Relaxed structures: HfSnPt2Se8

In HfSnPt2Se8, one Sn atom in 4 was replaced by Ga, Sb or Ta. All runs used one cell of 48 atoms, in which the atoms and the lattice relaxed.

HfSnPt2Se8 (P-1), relaxed in r2SCAN+rVV10:
{"group": "P-1", "cell": {"a": 3.743, "b": 6.566, "c": 12.049, "alpha": 74.38, "beta": 81.1, "gamma": 89.99}, "sites": [["Hf", "1e", 0.5, 0.5, 0], ["Pt", "2i", 0.25, 0.2504, 0.5], ["Se", "2i", 0.0688, 0.4094, 0.8619], ["Se", "2i", 0.1944, 0.8626, 0.6116], ["Se", "2i", 0.3054, 0.6369, 0.3887], ["Se", "2i", 0.431, 0.1026, 0.1383], ["Sn", "1a", 0, 0, 0]]}

HfSnPt2Se8 (P-1), relaxed in rVV10:
{"group": "P-1", "cell": {"a": 3.828, "b": 6.742, "c": 11.874, "alpha": 106.49, "beta": 99.27, "gamma": 90.0}, "sites": [["Hf", "1e", 0.5, 0.5, 0], ["Pt", "2i", 0.25, 0.2507, 0.4999], ["Se", "2i", 0.0711, 0.4157, 0.1423], ["Se", "2i", 0.1924, 0.8605, 0.3847], ["Se", "2i", 0.3075, 0.6391, 0.6153], ["Se", "2i", 0.428, 0.1052, 0.8559], ["Sn", "1a", 0, 0, 0]]}

Ga substituting for Sn in HfSnPt2Se8 (P-1), 1 in 4, relaxed in r2SCAN+rVV10:
{"group": "P-1", "cell": {"a": 9.94, "b": 9.94, "c": 11.908, "alpha": 107.06, "beta": 93.22, "gamma": 97.68}, "sites": [["Ga", "1a", 0, 0, 0], ["Hf", "2i", 0.1218, 0.3698, 0.002], ["Hf", "2i", 0.3693, 0.1223, 0.002], ["Pt", "2i", 0.0627, 0.1876, 0.4998], ["Pt", "2i", 0.1873, 0.5623, 0.4996], ["Pt", "2i", 0.3126, 0.9377, 0.5001], ["Pt", "2i", 0.4374, 0.3121, 0.4993], ["Se", "2i", 0.0081, 0.355, 0.3871], ["Se", "2i", 0.055, 0.8501, 0.1348], ["Se", "2i", 0.0633, 0.5248, 0.8602], ["Se", "2i", 0.1169, 0.0203, 0.613], ["Se", "2i", 0.133, 0.73, 0.3868], ["Se", "2i", 0.1837, 0.9112, 0.8653], ["Se", "2i", 0.1854, 0.2206, 0.1405], ["Se", "2i", 0.2419, 0.3948, 0.6122], ["Se", "2i", 0.2582, 0.1047, 0.3868], ["Se", "2i", 0.3057, 0.5922, 0.1384], ["Se", "2i", 0.3126, 0.2781, 0.8622], ["Se", "2i", 0.3664, 0.7703, 0.6133], ["Se", "2i", 0.3834, 0.4801, 0.3867], ["Se", "2i", 0.4402, 0.9718, 0.1399], ["Se", "2i", 0.4425, 0.6596, 0.8616], ["Se", "2i", 0.4916, 0.1452, 0.6125], ["Sn", "1e", 0.5, 0.5, 0], ["Sn", "2i", 0.2481, 0.7519, 0]]}

Ga substituting for Sn in HfSnPt2Se8 (P-1), 1 in 4, relaxed in rVV10:
{"group": "P-1", "cell": {"a": 10.179, "b": 10.181, "c": 11.78, "alpha": 107.91, "beta": 93.66, "gamma": 97.3}, "sites": [["Ga", "1a", 0, 0, 0], ["Hf", "2i", 0.1225, 0.3709, 0.0025], ["Hf", "2i", 0.3702, 0.1233, 0.0025], ["Pt", "2i", 0.0629, 0.1878, 0.4999], ["Pt", "2i", 0.1872, 0.5622, 0.4997], ["Pt", "2i", 0.3128, 0.9378, 0.5], ["Pt", "2i", 0.4374, 0.3121, 0.4996], ["Se", "2i", 0.0075, 0.3534, 0.3836], ["Se", "2i", 0.0523, 0.8496, 0.1393], ["Se", "2i", 0.0607, 0.5214, 0.8566], ["Se", "2i", 0.1175, 0.0216, 0.6164], ["Se", "2i", 0.1324, 0.7286, 0.3833], ["Se", "2i", 0.1853, 0.9128, 0.8608], ["Se", "2i", 0.1861, 0.2221, 0.1436], ["Se", "2i", 0.2425, 0.3964, 0.6159], ["Se", "2i", 0.2577, 0.1033, 0.3834], ["Se", "2i", 0.3037, 0.5908, 0.1442], ["Se", "2i", 0.31, 0.2747, 0.8587], ["Se", "2i", 0.367, 0.7716, 0.6167], ["Se", "2i", 0.3827, 0.4784, 0.3833], ["Se", "2i", 0.4428, 0.9753, 0.1434], ["Se", "2i", 0.4452, 0.6602, 0.8559], ["Se", "2i", 0.4923, 0.1466, 0.6162], ["Sn", "1e", 0.5, 0.5, 0], ["Sn", "2i", 0.2482, 0.7519, 0.0001]]}

Sb substituting for Sn in HfSnPt2Se8 (P-1), 1 in 4, relaxed in r2SCAN+rVV10:
{"group": "P-1", "cell": {"a": 9.978, "b": 9.979, "c": 12.013, "alpha": 93.65, "beta": 107.37, "gamma": 97.45}, "sites": [["Hf", "2i", 0.1229, 0.3733, 0.9967], ["Hf", "2i", 0.3724, 0.1238, 0.9967], ["Pt", "2i", 0.0623, 0.6873, 0.5], ["Pt", "2i", 0.1878, 0.0626, 0.5002], ["Pt", "2i", 0.3124, 0.4372, 0.5003], ["Pt", "2i", 0.4376, 0.8126, 0.4997], ["Sb", "1a", 0, 0, 0], ["Se", "2i", 0.0204, 0.1175, 0.6117], ["Se", "2i", 0.0279, 0.565, 0.8622], ["Se", "2i", 0.0929, 0.801, 0.1428], ["Se", "2i", 0.105, 0.2575, 0.3887], ["Se", "2i", 0.1453, 0.4924, 0.6115], ["Se", "2i", 0.1633, 0.9429, 0.8572], ["Se", "2i", 0.2265, 0.1922, 0.1372], ["Se", "2i", 0.2294, 0.632, 0.3884], ["Se", "2i", 0.2708, 0.8674, 0.6116], ["Se", "2i", 0.2779, 0.3131, 0.8596], ["Se", "2i", 0.3406, 0.5574, 0.1367], ["Se", "2i", 0.3548, 0.0079, 0.3886], ["Se", "2i", 0.3954, 0.2422, 0.6119], ["Se", "2i", 0.4084, 0.6936, 0.8634], ["Se", "2i", 0.4696, 0.9377, 0.1379], ["Se", "2i", 0.4795, 0.3824, 0.3884], ["Sn", "1e", 0.5, 0.5, 0], ["Sn", "2i", 0.249, 0.7511, 0.0001]]}

Sb substituting for Sn in HfSnPt2Se8 (P-1), 1 in 4, relaxed in rVV10:
{"group": "P-1", "cell": {"a": 10.204, "b": 10.204, "c": 11.906, "alpha": 93.77, "beta": 107.95, "gamma": 97.35}, "sites": [["Hf", "2i", 0.1227, 0.3728, 0.9971], ["Hf", "2i", 0.3719, 0.1235, 0.997], ["Pt", "2i", 0.0622, 0.6871, 0.5001], ["Pt", "2i", 0.1879, 0.0628, 0.5001], ["Pt", "2i", 0.3122, 0.4371, 0.5002], ["Pt", "2i", 0.4378, 0.8127, 0.4998], ["Sb", "1a", 0, 0, 0], ["Se", "2i", 0.0217, 0.1179, 0.615], ["Se", "2i", 0.025, 0.5627, 0.8587], ["Se", "2i", 0.0927, 0.8004, 0.1473], ["Se", "2i", 0.1037, 0.2572, 0.3852], ["Se", "2i", 0.1465, 0.4927, 0.6149], ["Se", "2i", 0.1627, 0.9442, 0.8527], ["Se", "2i", 0.2283, 0.6318, 0.3851], ["Se", "2i", 0.2288, 0.1933, 0.1414], ["Se", "2i", 0.272, 0.8677, 0.615], ["Se", "2i", 0.2747, 0.3108, 0.8564], ["Se", "2i", 0.34, 0.5555, 0.1416], ["Se", "2i", 0.3536, 0.0075, 0.3851], ["Se", "2i", 0.3966, 0.2425, 0.6151], ["Se", "2i", 0.409, 0.6955, 0.8585], ["Se", "2i", 0.4728, 0.9397, 0.1414], ["Se", "2i", 0.4785, 0.3823, 0.3849], ["Sn", "1e", 0.5, 0.5, 0], ["Sn", "2i", 0.2494, 0.7508, 0.0001]]}

Ta substituting for Sn in HfSnPt2Se8 (P-1), 1 in 4, relaxed in r2SCAN+rVV10:
{"group": "P-1", "cell": {"a": 9.936, "b": 9.936, "c": 12.087, "alpha": 106.93, "beta": 93.26, "gamma": 98.16}, "sites": [["Hf", "2i", 0.1205, 0.3689, 0.9977], ["Hf", "2i", 0.3695, 0.1199, 0.9978], ["Pt", "2i", 0.0627, 0.1878, 0.5005], ["Pt", "2i", 0.1875, 0.5624, 0.4999], ["Pt", "2i", 0.3127, 0.9377, 0.5003], ["Pt", "2i", 0.4376, 0.3125, 0.5001], ["Se", "2i", 0.0074, 0.354, 0.3886], ["Se", "2i", 0.0584, 0.8522, 0.1342], ["Se", "2i", 0.0594, 0.5238, 0.8619], ["Se", "2i", 0.1174, 0.0203, 0.6118], ["Se", "2i", 0.1324, 0.7297, 0.3882], ["Se", "2i", 0.1766, 0.2104, 0.1354], ["Se", "2i", 0.1813, 0.9081, 0.8658], ["Se", "2i", 0.243, 0.3959, 0.6116], ["Se", "2i", 0.2573, 0.1049, 0.3889], ["Se", "2i", 0.3055, 0.5829, 0.1375], ["Se", "2i", 0.312, 0.2777, 0.8628], ["Se", "2i", 0.3673, 0.7706, 0.6116], ["Se", "2i", 0.3817, 0.479, 0.3885], ["Se", "2i", 0.4417, 0.975, 0.1381], ["Se", "2i", 0.4514, 0.6602, 0.8624], ["Se", "2i", 0.493, 0.1455, 0.6116], ["Sn", "1e", 0.5, 0.5, 0], ["Sn", "2i", 0.2549, 0.7451, 0], ["Ta", "1a", 0, 0, 0]]}

Ta substituting for Sn in HfSnPt2Se8 (P-1), 1 in 4, relaxed in rVV10:
{"group": "P-1", "cell": {"a": 10.175, "b": 10.176, "c": 11.902, "alpha": 107.68, "beta": 93.43, "gamma": 98.1}, "sites": [["Hf", "2i", 0.1192, 0.3687, 0.9987], ["Hf", "2i", 0.3691, 0.119, 0.9988], ["Pt", "2i", 0.0628, 0.188, 0.5005], ["Pt", "2i", 0.1876, 0.5623, 0.4998], ["Pt", "2i", 0.3131, 0.9378, 0.5005], ["Pt", "2i", 0.4376, 0.3126, 0.5003], ["Se", "2i", 0.0068, 0.3525, 0.3848], ["Se", "2i", 0.0557, 0.5171, 0.8567], ["Se", "2i", 0.0558, 0.8558, 0.1389], ["Se", "2i", 0.1179, 0.0218, 0.6156], ["Se", "2i", 0.1324, 0.7285, 0.3846], ["Se", "2i", 0.1763, 0.2114, 0.1399], ["Se", "2i", 0.179, 0.9095, 0.8613], ["Se", "2i", 0.2436, 0.3976, 0.6157], ["Se", "2i", 0.2571, 0.1035, 0.3854], ["Se", "2i", 0.3034, 0.5808, 0.1428], ["Se", "2i", 0.3097, 0.2745, 0.8597], ["Se", "2i", 0.3677, 0.7717, 0.6154], ["Se", "2i", 0.3813, 0.4774, 0.3846], ["Se", "2i", 0.4471, 0.9801, 0.1433], ["Se", "2i", 0.4549, 0.6608, 0.857], ["Se", "2i", 0.4938, 0.1473, 0.6159], ["Sn", "1e", 0.5, 0.5, 0], ["Sn", "2i", 0.2547, 0.7452, 0], ["Ta", "1a", 0, 0, 0]]}
